Relaxed structures: MgMnAu14

One point defect at a time was put into MgMnAu14: Mg-on-Au antisite (site 2 of 5); Mg-on-Au antisite (site 3 of 5); O interstitial. The perfect cell has 32 atoms. Its lattice was held, and the atoms relaxed.

A neutral Mg-on-Au antisite (site 2 of 5) in MgMnAu14 (P4/mmm), 32-atom cell, spin-polarized, relaxed in r2SCAN:
{"group": "I4/mmm", "cell": {"a": 8.241, "c": 16.356}, "sites": [["Au", "2b", 0, 0, 0.5], ["Au", "4c", 0, 0.5, 0], ["Au", "8f", 0.25, 0.25, 0.25], ["Au", "8h", 0.2475, 0.2475, 0], ["Au", "16n", 0, 0.2472, 0.1265], ["Au", "16n", 0, 0.2495, 0.3719], ["Mg", "2a", 0, 0, 0], ["Mg", "4d", 0, 0.5, 0.25], ["Mn", "4e", 0, 0, 0.2497]]}

A neutral Mg-on-Au antisite (site 2 of 5) in MgMnAu14 (P4/mmm), 32-atom cell, spin-polarized, relaxed in PBEsol:
{"group": "I4/mmm", "cell": {"a": 8.157, "c": 16.203}, "sites": [["Au", "2b", 0, 0, 0.5], ["Au", "4c", 0, 0.5, 0], ["Au", "8f", 0.25, 0.25, 0.25], ["Au", "8h", 0.2483, 0.2483, 0], ["Au", "16n", 0, 0.2473, 0.1266], ["Au", "16n", 0, 0.2489, 0.3722], ["Mg", "2a", 0, 0, 0], ["Mg", "4d", 0, 0.5, 0.25], ["Mn", "4e", 0, 0, 0.2497]]}

A neutral Mg-on-Au antisite (site 3 of 5) in MgMnAu14 (P4/mmm), 32-atom cell, spin-polarized, relaxed in r2SCAN:
{"group": "Fmmm", "cell": {"a": 11.655, "b": 11.655, "c": 16.356}, "sites": [["Au", "4a", 0, 0, 0], ["Au", "8e", 0.25, 0.25, 0], ["Au", "8f", 0.25, 0.25, 0.25], ["Au", "8g", 0.2474, 0, 0.5], ["Au", "8h", 0, 0.2472, 0.5], ["Au", "8i", 0, 0, 0.2511], ["Au", "32p", 0.1249, 0.1245, 0.1282], ["Au", "32p", 0.125, 0.1245, 0.3735], ["Mg", "4b", 0, 0, 0.5], ["Mg", "8c", 0, 0.25, 0.25], ["Mn", "8d", 0.25, 0, 0.25]]}

A neutral Mg-on-Au antisite (site 3 of 5) in MgMnAu14 (P4/mmm), 32-atom cell, spin-polarized, relaxed in PBEsol:
{"group": "Fmmm", "cell": {"a": 11.535, "b": 11.535, "c": 16.203}, "sites": [["Au", "4a", 0, 0, 0], ["Au", "8e", 0.25, 0.25, 0], ["Au", "8f", 0.25, 0.25, 0.25], ["Au", "8g", 0.2481, 0, 0.5], ["Au", "8h", 0, 0.2479, 0.5], ["Au", "8i", 0, 0, 0.2509], ["Au", "32p", 0.1252, 0.1243, 0.1279], ["Au", "32p", 0.1254, 0.1245, 0.3733], ["Mg", "4b", 0, 0, 0.5], ["Mg", "8c", 0, 0.25, 0.25], ["Mn", "8d", 0.25, 0, 0.25]]}

A neutral O interstitial in MgMnAu14 (P4/mmm), 32-atom cell, spin-polarized, relaxed in r2SCAN:
33
Lattice="-5.8276 -5.8276 0 5.8276 -5.8276 0 0 -5.8276 8.1778" pbc="T T T"
Au 0.011 -8.78 0.003
Au 0.011 -2.884 0.038
Mg 0.011 -11.678 0.067
Au -4.066 -7.309 1.835
Au 4.088 -7.309 1.835
Au -1.464 -10.194 2.013
Au 1.486 -10.194 2.013
Au -1.363 -7.268 1.991
Au 1.385 -7.268 1.991
Au -1.434 -4.347 2.039
Au 1.456 -4.347 2.039
O 0.011 -13.146 3.064
Au -2.907 -11.65 4.095
Au -2.904 -8.736 4.106
Au 0.011 -8.675 4.117
Au 2.926 -8.736 4.106
Au 0.011 -5.918 4.133
Au -2.898 -5.822 4.095
Au 0.011 -11.386 4.255
Au 0.011 -3.204 4.333
Au -1.429 -13.119 6.183
Au 1.451 -13.119 6.183
Au -1.467 -10.138 6.226
Au 1.49 -10.138 6.226
Au -1.479 -7.293 6.226
Au 1.501 -7.293 6.226
Au -4.332 -10.271 6.258
Au 4.354 -10.271 6.258
Mn -2.841 -14.587 8.154
Mn 2.863 -14.587 8.154
Au -2.815 -11.601 8.165
Mg 0.011 -11.622 8.173
Au 2.837 -11.601 8.165

A neutral O interstitial in MgMnAu14 (P4/mmm), 32-atom cell, spin-polarized, relaxed in PBEsol:
33
Lattice="-5.7677 -5.7677 0 5.7677 -5.7677 0 0 -5.7677 8.1014" pbc="T T T"
Au 0.011 -8.688 0.002
Au 0.011 -2.86 0.04
Mg 0.011 -11.559 0.07
Au -4.021 -7.245 1.814
Au 4.043 -7.245 1.814
Au -1.45 -10.09 2.002
Au 1.471 -10.09 2.002
Au -1.351 -7.201 1.978
Au 1.373 -7.201 1.978
Au -1.423 -4.307 2.028
Au 1.445 -4.307 2.028
O 0.011 -13.005 3.017
Au -2.872 -11.533 4.056
Au -2.877 -8.646 4.066
Au 0.011 -8.586 4.082
Au 2.899 -8.646 4.066
Au 0.011 -5.85 4.097
Au -2.873 -5.765 4.056
Au 0.011 -11.282 4.226
Au 0.011 -3.155 4.289
Au -1.419 -12.985 6.121
Au 1.44 -12.985 6.121
Au -4.284 -10.158 6.194
Au 4.306 -10.158 6.194
Au -1.457 -10.021 6.165
Au 1.478 -10.021 6.165
Au -1.465 -7.215 6.166
Au 1.487 -7.215 6.166
Mn -2.804 -14.438 8.075
Mn 2.826 -14.438 8.075
Au -2.785 -11.48 8.089
Mg 0.011 -11.504 8.094
Au 2.807 -11.48 8.089
